Computed properties of NaLiC2N2 (Pmc21)

NaLiC2N2 was built from LiCN (Pnma) by replacing 50% of the Li by Na in an ordered pattern.

How was it computed?
The geometry is from PBEsol (VASP, 520 eV cutoff) under symmetry constraints. Single-point runs followed with the hybrid HSE06 (Quantum ESPRESSO). Values from the machine-learned potential PET-OMat-S+D3(BJ) follow a separate relaxation.

Computing times, on virtual CPUs of a shared Intel Xeon server
Method | k-points | One run
PBEsol (VASP) | 3×7×4 | not given
r2SCAN (VASP) | 3×7×4 | not given
v2-sregTM (VASP) | 3×7×4 | not given
HSE06 (Quantum ESPRESSO) | 2×4×2 | 4 min on 16 CPUs
DD-r2SCANH (VASP) | 2×4×2 | not given
PET-OMat-S+D3(BJ) | n/a | under 1 s on 1 CPU
One run is the wall time to compute the 12-atom cell from scratch, at fixed geometry with those k-points, plus any analysis of its bands, orbitals and charges, which differs between methods. One run of DD-r2SCANH (VASP) leaves out the run for its permittivity.

A machine-learned potential finds that this structure, once disturbed, distorts and gains at least 6 meV per atom. The formation energy's elemental references include diamond-cubic C.

What does the calculation predict?
Band gap (eV): PBEsol gives 5.66, HSE06 gives 7.45
Formation energy (eV/atom): PBEsol gives −0.157, PET-OMat-S+D3(BJ) gives −0.268
Volume per atom (Å³): PBEsol gives 21.37, PET-OMat-S+D3(BJ) gives 18.64

In PBEsol the gap is nearly direct; the conduction edge is mainly C p and N p. The hybrid DD-r2SCANH in the program VASP disagrees on the band gap, giving 11.15 eV.

What is known of its stability?
At 0 K, PET-OMat-S+D3(BJ) finds almost no stiffness against one strain.

Where are the atoms?
The crystal is orthorhombic (Pmc21). Its primitive cell in extended XYZ format, in Å:
12
Lattice="0 0 -8.8355 0 3.8567 0 7.5253 0 0" pbc="T T T"
Na 0.165 0.964 -1.36
Na 3.598 0.964 -5.778
Li 7.092 2.893 -7.708
Li 4.196 2.893 -3.29
C 2.165 0.964 -2.755
C 5.697 2.893 -6.107
C 5.591 2.893 -1.69
C 1.598 0.964 -7.172
N 3.163 0.964 -3.383
N 4.955 2.893 -5.193
N 6.333 2.893 -0.775
N 0.6 0.964 -7.8